Relaxed structures: Ti3TaMn4

The Ti and Ta atoms of Ti3TaMn4 were arranged in different patterns on the sites that they share. All patterns used one cell of 16 atoms with 8 of these sites, and the atoms and the lattice relaxed.

Ti3TaMn4 (Pmmm), relaxed in r2SCAN:
{"group": "Pmmm", "cell": {"a": 2.988, "b": 4.235, "c": 8.405}, "sites": [["Mn", "1f", 0.5, 0.5, 0], ["Mn", "1h", 0.5, 0.5, 0.5], ["Mn", "2s", 0.5, 0, 0.2485], ["Ta", "1c", 0, 0, 0.5], ["Ti", "1a", 0, 0, 0], ["Ti", "2r", 0, 0.5, 0.2454]]}

Ti3TaMn4 (Pmmm), relaxed in PBEsol:
{"group": "Pmmm", "cell": {"a": 2.968, "b": 4.198, "c": 8.36}, "sites": [["Mn", "1f", 0.5, 0.5, 0], ["Mn", "1h", 0.5, 0.5, 0.5], ["Mn", "2s", 0.5, 0, 0.2478], ["Ta", "1c", 0, 0, 0.5], ["Ti", "1a", 0, 0, 0], ["Ti", "2r", 0, 0.5, 0.2453]]}

Ti3TaMn4 (Pmmm), relaxed in r2SCAN+rVV10:
{"group": "Pmmm", "cell": {"a": 2.981, "b": 4.223, "c": 8.384}, "sites": [["Mn", "1f", 0.5, 0.5, 0], ["Mn", "1h", 0.5, 0.5, 0.5], ["Mn", "2s", 0.5, 0, 0.2484], ["Ta", "1c", 0, 0, 0.5], ["Ti", "1a", 0, 0, 0], ["Ti", "2r", 0, 0.5, 0.2454]]}

Ti3TaMn4 (Fmmm), relaxed in r2SCAN+rVV10:
{"group": "Fmmm", "cell": {"a": 5.953, "b": 8.428, "c": 16.818}, "sites": [["Mn", "8d", 0.25, 0, 0.25], ["Mn", "8g", 0.2495, 0, 0.5], ["Mn", "16j", 0.25, 0.25, 0.125], ["Ta", "8i", 0, 0, 0.1247], ["Ti", "8c", 0, 0.25, 0.25], ["Ti", "8h", 0, 0.2473, 0.5], ["Ti", "8i", 0, 0, 0.3747]]}

Ti3TaMn4 (C2/m), relaxed in PBEsol:
{"group": "C2/m", "cell": {"a": 8.391, "b": 5.928, "c": 9.363, "beta": 116.61}, "sites": [["Mn", "8j", 0.0619, 0.2502, 0.8741], ["Mn", "8j", 0.1868, 0.2493, 0.6237], ["Ta", "4i", 0.1901, 0, 0.1274], ["Ti", "4i", 0.0621, 0, 0.3766], ["Ti", "4i", 0.0654, 0.5, 0.378], ["Ti", "4i", 0.1874, 0.5, 0.1274]]}

Ti3TaMn4 (C2/m), relaxed in r2SCAN+rVV10:
{"group": "C2/m", "cell": {"a": 8.438, "b": 5.954, "c": 9.398, "beta": 116.67}, "sites": [["Mn", "8j", 0.0621, 0.25, 0.8745], ["Mn", "8j", 0.187, 0.2496, 0.6241], ["Ta", "4i", 0.1901, 0, 0.1274], ["Ti", "4i", 0.0621, 0, 0.3767], ["Ti", "4i", 0.0654, 0.5, 0.378], ["Ti", "4i", 0.1874, 0.5, 0.1274]]}
